Crystal record: Li4Mg4As3P (P-43m)

This crystal was derived from LiMgP (F-43m) by replacing 75% of the P by As in an ordered pattern.

The geometry is from PBEsol (VASP, 520 eV cutoff) under symmetry constraints. Single-point runs followed with MS2 (GPAW). Values from the machine-learned potential MACE-MPA-0 follow a separate relaxation.

Computing times, on virtual CPUs of a shared Intel Xeon server
Method | k-points | One run
PBEsol (VASP) | 4×4×4 | not given
MS2 (GPAW) | 4×4×4 | 16 min on 2 CPUs
MACE-MPA-0 | n/a | under 1 s on 1 CPU
One run is the wall time to compute the 12-atom cell from scratch, at fixed geometry with those k-points, plus any analysis of its bands, orbitals and charges, which differs between methods.

The formation energy's elemental references include orthorhombic P.

The crystal is cubic, P-43m (No. 215), with a = 6.107 Å. Its sites are Li 4e (0.251, 0.251, 0.749); Mg 4e (0.254, 0.254, 0.254); As 3d (0, 0, 1/2); P 1b (1/2, 1/2, 1/2).

Property | Method and value
Band gap (eV) | PBEsol gives 1.22, MS2 gives 1.64
Formation energy (eV/atom) | PBEsol gives −0.743, MACE-MPA-0 gives −0.745
Volume per atom (Å³) | PBEsol gives 18.98, MACE-MPA-0 gives 19.52
Bulk modulus (GPa) | PBEsol gives 51, MACE-MPA-0 gives 56
Harmonic-mean electron mass (m_e) | PBEsol gives 0.294
Harmonic-mean hole mass (m_e) | PBEsol gives 0.30
Shear modulus (GPa) | PBEsol gives 39, MACE-MPA-0 gives 35
Debye temperature from elasticity (K) | PBEsol gives 460, MACE-MPA-0 gives 441

In PBEsol the gap is direct in this ordered cell; the valence edge is mainly As p; the conduction edge is mainly As s and Mg p. The hybrid HSE06@PBE in the program GPAW has no result, as it didn't converge within the allowed steps.

At 0 K, PBEsol finds no imaginary vibration at the zone centre.